La2PuB6C3 (R-3m)

This crystal was modelled from PuB2C (R-3m) by replacing 66.7% of the Pu by La in an ordered pattern.

Method
Our DFT code relaxed the cell in PBEsol, with our DFT code's soft PAW datasets, plane waves to 420 eV, Gaussian smearing of 0.1 eV. That geometry also served for the hybrid HSE06 (our DFT code).

Computing times, on virtual CPUs of a shared Intel Xeon server
Method | k-points | One run
PBEsol (our DFT code) | 7×7×7 | 2.3 min on 2 CPUs
r2SCAN (VASP) | 7×7×7 | not given
HSE06 (our DFT code) | 7×7×7 | 10 min on 16 CPUs
One run is the wall time to compute the 12-atom cell from scratch, at fixed geometry with those k-points, plus any analysis of its bands, orbitals and charges, which differs between methods.

The formation energy's elemental references include diamond-cubic C. In compounds of U, Np and Pu the orbital moment opposes the spin and is usually the larger, so a spin moment doesn't compare with a measured moment. Several 5f metals to which DFT gives moments, such as δ-Pu and UAl2, really have no magnetic order. Spin-orbit coupling is strong in a 5f shell, and a method leaves it out unless its name or settings say otherwise. Spin-orbit coupling splits 5f bands by about 1 eV, so the gaps, masses and densities of states of a method without it are rough. Energies that count from Pu use its fcc form with parallel spins, and not the stable α phase. PBEsol: Without a Hubbard U, the 5f levels lie too near the Fermi level, and PBEsol's volumes for magnetic 5f compounds are typically 4 to 5% below the measured ones. HSE06: A partly filled 5f shell can settle in one of several states, which need not be the lowest, nor the same in every cell. HSE06 tends to make a metal's bands too wide and its moments too large, so a GGA is often nearer to measurement. The density of states is a broadened average over interpolated bands, and can be 20% or more from the value at the Fermi level itself. Bulk La2PuB6C3 was computed with parallel spins. At its relaxed geometry under PBEsol, the lower of two antiparallel starts ends about 155 meV per magnetic atom lower, so the moment, gap and stability given are not the ground state's.

Properties
Formation energy (eV/atom): PBEsol gives −0.406
Spin moment per atom (μB): PBEsol gives 0.40, HSE06 gives 0.41
Volume per atom (Å³): PBEsol gives 12.16
Density of states within 0.4 eV of E_F (states/eV per atom): PBEsol gives 0.64, HSE06 gives 0.19

It has no band gap in PBEsol, and the states at the Fermi level are mainly Pu f. It has none in HSE06 either.

Stability
At 0 K, PBEsol finds no imaginary vibration at the zone centre.

Structure
The crystal is trigonal (R-3m). Its primitive cell in fractional coordinates:
a, b, c = 5.417, 5.417, 5.417 Å; α, β, γ = 75.46°, 75.46°, 75.46°
B 0.2241 0.7759 0.5
B 0.5 0.2241 0.7759
B 0.7759 0.5 0.2241
B 0.5 0.7759 0.2241
B 0.2241 0.5 0.7759
B 0.7759 0.2241 0.5
C 0 0 0.5
C 0.5 0 0
C 0 0.5 0
Pu 0 0 0
La 0.6882 0.6882 0.6882
La 0.3118 0.3118 0.3118